Relaxed structures: Ba2WO5

In Ba2WO5, one W atom in 4 was replaced by Mg or Sb. All runs used one cell of 32 atoms, in which the atoms and the lattice relaxed.

Ba2WO5 (Pnma), relaxed in vdW-DF2 (VASP):
{"group": "Pnma", "cell": {"a": 7.623, "b": 5.874, "c": 11.779}, "sites": [["Ba", "4c", 0.0188, 0.25, 0.2173], ["Ba", "4c", 0.175, 0.75, 0.4157], ["O", "4a", 0, 0, 0], ["O", "4c", 0.0301, 0.75, 0.1961], ["O", "4c", 0.2256, 0.25, 0.4072], ["O", "8d", 0.1762, 0.0108, 0.6129], ["W", "4c", 0.1772, 0.75, 0.0649]]}

Mg substituting for W in Ba2WO5 (Pnma), 1 in 4, spin-polarized, relaxed in r2SCAN (our DFT code):
32
Lattice="0 -5.7219 0 -7.4049 0 0.1476 0.2293 0 -11.7281" pbc="T T T"
Mg -0.925 -4.291 -11.145
Ba -4.55 -4.291 -10.681
O -5.13 -1.43 -10.551
O -2.187 -5.691 -10.221
O -2.187 -2.892 -10.221
Ba -0.05 -1.43 -9.251
O -0.456 -4.291 -9.243
Ba -3.715 -1.43 -8.252
O -3.839 -4.291 -8.035
O -6.036 -5.667 -7.121
O -6.036 -2.916 -7.121
Ba -1.283 -4.291 -6.75
O -1.56 -1.43 -6.789
W -4.968 -4.291 -6.557
O -3.647 -2.86 -5.782
O -3.647 -0.001 -5.782
W -2.321 -1.43 -5.005
O -5.711 -4.291 -4.755
Ba -6.05 -1.43 -4.839
O -1.253 -2.804 -4.432
O -1.253 -0.057 -4.432
O -3.465 -1.43 -3.527
Ba -3.484 -4.291 -3.314
Ba -7.129 -4.291 -2.431
O -7.117 -1.43 -2.134
O -1.923 -4.291 -1.257
O -4.864 -2.796 -1.206
O -4.864 -0.065 -1.206
Ba -2.283 -1.43 -0.938
W -5.974 -1.43 -0.675
O -7.269 -2.821 0.12
O -7.269 -0.04 0.12

Mg substituting for W in Ba2WO5 (Pnma), 1 in 4, spin-polarized, relaxed in PBEsol (our DFT code):
32
Lattice="0 -5.6678 0 -7.3536 0 0.1227 0.1904 0 -11.6201" pbc="T T T"
Mg -0.962 -4.251 -11.057
Ba -4.487 -4.251 -10.633
O -5.056 -1.417 -10.471
O -2.179 -2.826 -10.129
O -2.179 -0.008 -10.129
Ba -0.042 -1.417 -9.172
O -0.548 -4.251 -9.136
Ba -3.692 -1.417 -8.203
O -3.825 -4.251 -8
O -6.033 -5.628 -7.087
O -6.033 -2.874 -7.087
Ba -1.307 -4.251 -6.668
O -1.561 -1.417 -6.738
W -4.963 -4.251 -6.52
O -3.645 -5.666 -5.748
O -3.645 -2.836 -5.748
W -2.329 -1.417 -4.961
Ba -6.034 -1.417 -4.811
O -5.708 -4.251 -4.722
O -1.265 -2.792 -4.376
O -1.265 -0.042 -4.376
O -3.495 -1.417 -3.5
Ba -3.497 -4.251 -3.278
Ba -7.121 -4.251 -2.41
O -7.065 -1.417 -2.159
O -1.961 -4.251 -1.256
O -4.826 -2.79 -1.228
O -4.826 -0.044 -1.228
Ba -2.26 -1.417 -0.939
W -5.93 -1.417 -0.681
O -7.208 -2.787 0.117
O -7.208 -0.047 0.117

Mg substituting for W in Ba2WO5 (Pnma), 1 in 4, spin-polarized, relaxed in vdW-DF2 (VASP):
32
Lattice="0 -5.8653 0 -7.6166 0 0.1237 0.1938 0 -11.9371" pbc="T T T"
Mg -1.001 -4.399 -11.325
Ba -4.676 -4.399 -10.897
O -5.332 -1.466 -10.746
O -2.295 -5.862 -10.433
O -2.295 -2.936 -10.433
O -0.407 -4.399 -9.419
Ba -0.089 -1.466 -9.386
Ba -3.847 -1.466 -8.45
O -3.997 -4.399 -8.206
O -6.234 -5.805 -7.232
O -6.234 -2.993 -7.232
O -1.646 -1.466 -6.967
Ba -1.33 -4.399 -6.917
W -5.126 -4.399 -6.67
O -3.767 -2.932 -5.894
O -3.767 -0.001 -5.894
W -2.399 -1.466 -5.122
Ba -6.241 -1.466 -4.919
O -5.871 -4.399 -4.811
O -1.288 -2.871 -4.557
O -1.288 -0.062 -4.557
O -3.529 -1.466 -3.579
Ba -3.611 -4.399 -3.346
Ba -7.399 -4.399 -2.524
O -7.309 -1.466 -2.224
O -2.004 -4.399 -1.255
O -5.025 -2.863 -1.247
O -5.025 -0.07 -1.247
Ba -2.382 -1.466 -0.937
W -6.168 -1.466 -0.706
O -7.496 -2.891 0.089
O -7.496 -0.042 0.089

Mg substituting for W in Ba2WO5 (Pnma), 1 in 4, spin-polarized, relaxed in r2SCAN+rVV10 (our DFT code):
32
Lattice="0 -5.6953 0 -7.3442 0 0.1422 0.2198 0 -11.6771" pbc="T T T"
Mg -0.932 -4.271 -11.091
Ba -4.545 -4.271 -10.627
O -5.078 -1.424 -10.514
O -2.182 -5.667 -10.171
O -2.182 -2.876 -10.171
O -0.437 -4.271 -9.198
Ba -0.047 -1.424 -9.208
Ba -3.677 -1.424 -8.225
O -3.776 -4.271 -8.005
O -5.988 -5.646 -7.123
O -5.988 -2.897 -7.123
Ba -1.26 -4.271 -6.711
O -1.525 -1.424 -6.744
W -4.926 -4.271 -6.545
O -3.622 -2.847 -5.757
O -3.622 -0.001 -5.757
W -2.31 -1.424 -4.971
O -5.695 -4.271 -4.757
Ba -6.023 -1.424 -4.829
O -1.248 -2.797 -4.387
O -1.248 -0.051 -4.387
O -3.468 -1.424 -3.505
Ba -3.474 -4.271 -3.293
Ba -7.073 -4.271 -2.427
O -7.062 -1.424 -2.146
O -1.919 -4.271 -1.246
O -4.814 -2.791 -1.212
O -4.814 -0.057 -1.212
Ba -2.272 -1.424 -0.936
W -5.924 -1.424 -0.685
O -7.211 -2.81 0.112
O -7.211 -0.038 0.112

Sb substituting for W in Ba2WO5 (Pnma), 1 in 4, spin-polarized, relaxed in r2SCAN (our DFT code):
32
Lattice="0 -5.7453 0 -7.4486 0 -0.0019 -0.0029 0 -11.5598" pbc="T T T"
Sb -1.229 -4.309 -10.842
Ba -4.919 -4.309 -10.622
O -5.402 -1.436 -10.579
O -2.431 -5.727 -10.144
O -2.431 -2.891 -10.144
O -0.119 -4.309 -9.249
Ba -0.16 -1.436 -9.071
Ba -3.887 -1.436 -8.282
O -3.967 -4.309 -8
O -6.158 -5.686 -7.04
O -6.158 -2.932 -7.04
Ba -1.354 -4.309 -6.825
O -1.707 -1.436 -6.843
W -5.083 -4.309 -6.512
O -3.731 -2.869 -5.768
O -3.731 -0.004 -5.768
W -2.38 -1.436 -5.034
Ba -6.104 -1.436 -4.78
O -5.746 -4.309 -4.687
O -1.301 -2.813 -4.492
O -1.301 -0.06 -4.492
O -3.49 -1.436 -3.531
Ba -3.536 -4.309 -3.302
Ba -7.324 -4.309 -2.524
O -7.29 -1.436 -2.252
O -5.071 -2.814 -1.388
O -5.071 -0.059 -1.388
O -2.142 -4.309 -1.043
Ba -2.422 -1.436 -0.932
W -6.112 -1.436 -0.804
O -0.007 -2.861 -0.024
O -0.007 -0.012 -0.024

Sb substituting for W in Ba2WO5 (Pnma), 1 in 4, spin-polarized, relaxed in PBEsol (our DFT code):
32
Lattice="0 -5.7072 0 -7.3926 0 -0.0042 -0.0065 0 -11.459" pbc="T T T"
Sb -1.26 -4.28 -10.728
Ba -4.89 -4.28 -10.529
O -5.361 -1.427 -10.461
O -2.448 -2.837 -10.083
O -2.448 -0.016 -10.083
O -0.13 -4.28 -9.141
Ba -0.173 -1.427 -9.005
Ba -3.855 -1.427 -8.221
O -3.932 -4.28 -7.949
O -6.132 -5.66 -6.985
O -6.132 -2.9 -6.985
O -1.691 -1.427 -6.797
Ba -1.351 -4.28 -6.748
W -5.052 -4.28 -6.461
O -3.703 -2.852 -5.723
O -3.703 -0.002 -5.723
W -2.361 -1.427 -4.987
Ba -6.055 -1.427 -4.746
O -5.705 -4.28 -4.633
O -1.281 -2.806 -4.441
O -1.281 -0.047 -4.441
O -3.489 -1.427 -3.495
Ba -3.503 -4.28 -3.278
Ba -7.253 -4.28 -2.489
O -7.227 -1.427 -2.249
O -5.004 -2.807 -1.372
O -5.004 -0.046 -1.372
O -2.12 -4.28 -1.067
Ba -2.401 -1.427 -0.914
W -6.053 -1.427 -0.793
O -7.386 -2.84 -0.027
O -7.386 -0.013 -0.027

Sb substituting for W in Ba2WO5 (Pnma), 1 in 4, spin-polarized, relaxed in vdW-DF2 (VASP):
32
Lattice="0 -5.9011 0 -7.6527 0 0.0004 0.0006 0 -11.7996" pbc="T T T"
Sb -1.294 -4.426 -11.061
Ba -5.06 -4.426 -10.823
O -5.559 -1.475 -10.753
O -2.517 -5.898 -10.4
O -2.517 -2.953 -10.4
O -0.153 -4.426 -9.427
Ba -0.156 -1.475 -9.243
Ba -3.958 -1.475 -8.498
O -4.084 -4.426 -8.178
O -6.325 -5.833 -7.187
O -6.325 -3.019 -7.187
O -1.75 -1.475 -6.991
Ba -1.373 -4.426 -6.943
W -5.213 -4.426 -6.647
O -3.834 -2.948 -5.887
O -3.834 -0.003 -5.887
W -2.457 -1.475 -5.136
Ba -6.292 -1.475 -4.893
O -5.907 -4.426 -4.774
O -1.344 -2.884 -4.58
O -1.344 -0.067 -4.58
O -3.583 -1.475 -3.592
Ba -3.665 -4.426 -3.333
Ba -7.529 -4.426 -2.591
O -7.427 -1.475 -2.321
O -5.182 -2.885 -1.375
O -5.182 -0.066 -1.375
O -2.168 -4.426 -1.114
Ba -2.487 -1.475 -0.954
W -6.27 -1.475 -0.799
O -7.649 -2.933 -0.03
O -7.649 -0.018 -0.03

Sb substituting for W in Ba2WO5 (Pnma), 1 in 4, spin-polarized, relaxed in r2SCAN+rVV10 (our DFT code):
32
Lattice="0 -5.7168 0 -7.3925 0 0.0023 0.0035 0 -11.5115" pbc="T T T"
Sb -1.206 -4.288 -10.782
Ba -4.867 -4.288 -10.589
O -5.324 -1.429 -10.552
O -2.397 -5.704 -10.067
O -2.397 -2.871 -10.067
O -0.071 -4.288 -9.208
Ba -0.134 -1.429 -9.024
Ba -3.859 -1.429 -8.242
O -3.937 -4.288 -7.976
O -6.124 -5.666 -7.009
O -6.124 -2.909 -7.009
Ba -1.34 -4.288 -6.806
O -1.678 -1.429 -6.815
W -5.048 -4.288 -6.484
O -3.701 -2.856 -5.744
O -3.701 -0.003 -5.744
W -2.355 -1.429 -5.009
O -5.713 -4.288 -4.663
Ba -6.063 -1.429 -4.743
O -1.277 -2.807 -4.47
O -1.277 -0.052 -4.47
O -3.464 -1.429 -3.506
Ba -3.508 -4.288 -3.285
Ba -7.279 -4.288 -2.513
O -7.269 -1.429 -2.244
O -5.037 -2.806 -1.412
O -5.037 -0.052 -1.412
O -2.154 -4.288 -1.013
Ba -2.419 -1.429 -0.919
W -6.071 -1.429 -0.812
O -0.003 -2.844 -0.024
O -0.003 -0.014 -0.024

Sb substituting for W in Ba2WO5 (Pnma), 1 in 4, spin-polarized, relaxed in HSE06 (our DFT code):
32
Lattice="0 -5.7204 0 -7.5213 0 0.0128 0.0198 0 -11.5487" pbc="T T T"
Sb -1.156 -4.29 -10.89
Ba -5.02 -4.29 -10.565
O -5.47 -1.43 -10.519
O -2.51 -5.576 -10.16
O -2.51 -3.005 -10.16
O -0.141 -4.29 -9.254
Ba -0.112 -1.43 -9.036
Ba -3.94 -1.43 -8.2
O -4.016 -4.29 -7.966
O -6.181 -5.663 -7.006
O -6.181 -2.917 -7.006
O -1.746 -1.43 -6.857
Ba -1.382 -4.29 -6.832
W -5.111 -4.29 -6.478
O -3.761 -2.851 -5.743
O -3.761 -0.01 -5.743
W -2.391 -1.43 -5.035
Ba -6.111 -1.43 -4.761
O -5.766 -4.29 -4.659
O -1.312 -2.8 -4.519
O -1.312 -0.06 -4.519
O -3.452 -1.43 -3.499
Ba -3.553 -4.29 -3.308
Ba -7.374 -4.29 -2.538
O -7.288 -1.43 -2.248
O -5.121 -2.805 -1.319
O -5.121 -0.055 -1.319
O -2.079 -4.29 -1.101
Ba -2.418 -1.43 -0.985
W -6.161 -1.43 -0.772
O -0.033 -2.813 -0.021
O -0.033 -0.047 -0.021
